Relaxed structures: ZnIn2GeO6

In ZnIn2GeO6, every In atom was replaced by Al, Sc or Ga. Each began in the structure of ZnIn2GeO6, and the atoms and the lattice relaxed within its symmetry.

ZnIn2GeO6 (P4/mmm), unstable to distortion according to a learned potential, relaxed in PBEsol (VASP):
{"group": "P4/mmm", "cell": {"a": 3.748, "c": 7.766}, "sites": [["Ge", "1a", 0, 0, 0], ["In", "2h", 0.5, 0.5, 0.2698], ["O", "2e", 0, 0.5, 0.5], ["O", "2f", 0, 0.5, 0], ["O", "2g", 0, 0, 0.2357], ["Zn", "1b", 0, 0, 0.5]]}

ZnAl2GeO6 (P4/mmm), unstable to distortion according to a learned potential, relaxed in r2SCAN (VASP):
{"group": "P4/mmm", "cell": {"a": 3.666, "c": 7.7}, "sites": [["Al", "2h", 0.5, 0.5, 0.2939], ["Ge", "1a", 0, 0, 0], ["O", "2e", 0, 0.5, 0.5], ["O", "2f", 0, 0.5, 0], ["O", "2g", 0, 0, 0.2398], ["Zn", "1b", 0, 0, 0.5]]}

ZnAl2GeO6 (P4/mmm), unstable to distortion according to a learned potential, relaxed in PBEsol (VASP):
{"group": "P4/mmm", "cell": {"a": 3.669, "c": 7.715}, "sites": [["Al", "2h", 0.5, 0.5, 0.292], ["Ge", "1a", 0, 0, 0], ["O", "2e", 0, 0.5, 0.5], ["O", "2f", 0, 0.5, 0], ["O", "2g", 0, 0, 0.2396], ["Zn", "1b", 0, 0, 0.5]]}

ZnSc2GeO6 (P4/mmm), unstable to distortion according to a learned potential, relaxed in PBEsol (VASP):
{"group": "P4/mmm", "cell": {"a": 3.725, "c": 7.579}, "sites": [["Ge", "1a", 0, 0, 0], ["O", "2e", 0, 0.5, 0.5], ["O", "2f", 0, 0.5, 0], ["O", "2g", 0, 0, 0.2379], ["Sc", "2h", 0.5, 0.5, 0.2835], ["Zn", "1b", 0, 0, 0.5]]}

ZnGa2GeO6 (P4/mmm), unstable to distortion according to a learned potential, relaxed in PBEsol (VASP):
{"group": "P4/mmm", "cell": {"a": 3.681, "c": 7.914}, "sites": [["Ga", "2h", 0.5, 0.5, 0.2972], ["Ge", "1a", 0, 0, 0], ["O", "2e", 0, 0.5, 0.5], ["O", "2f", 0, 0.5, 0], ["O", "2g", 0, 0, 0.2378], ["Zn", "1b", 0, 0, 0.5]]}

ZnSc2GeO6 (P4/mmm), held on the lattice of ZnIn2GeO6, relaxed in r2SCAN (VASP):
{"group": "P4/mmm", "cell": {"a": 3.747, "c": 7.757}, "sites": [["Ge", "1a", 0, 0, 0], ["O", "2e", 0, 0.5, 0.5], ["O", "2f", 0, 0.5, 0], ["O", "2g", 0, 0, 0.2362], ["Sc", "2h", 0.5, 0.5, 0.2845], ["Zn", "1b", 0, 0, 0.5]]}

ZnSc2GeO6 (P4/mmm), held on the lattice of ZnIn2GeO6, relaxed in PBEsol (VASP):
{"group": "P4/mmm", "cell": {"a": 3.748, "c": 7.767}, "sites": [["Ge", "1a", 0, 0, 0], ["O", "2e", 0, 0.5, 0.5], ["O", "2f", 0, 0.5, 0], ["O", "2g", 0, 0, 0.2368], ["Sc", "2h", 0.5, 0.5, 0.2853], ["Zn", "1b", 0, 0, 0.5]]}
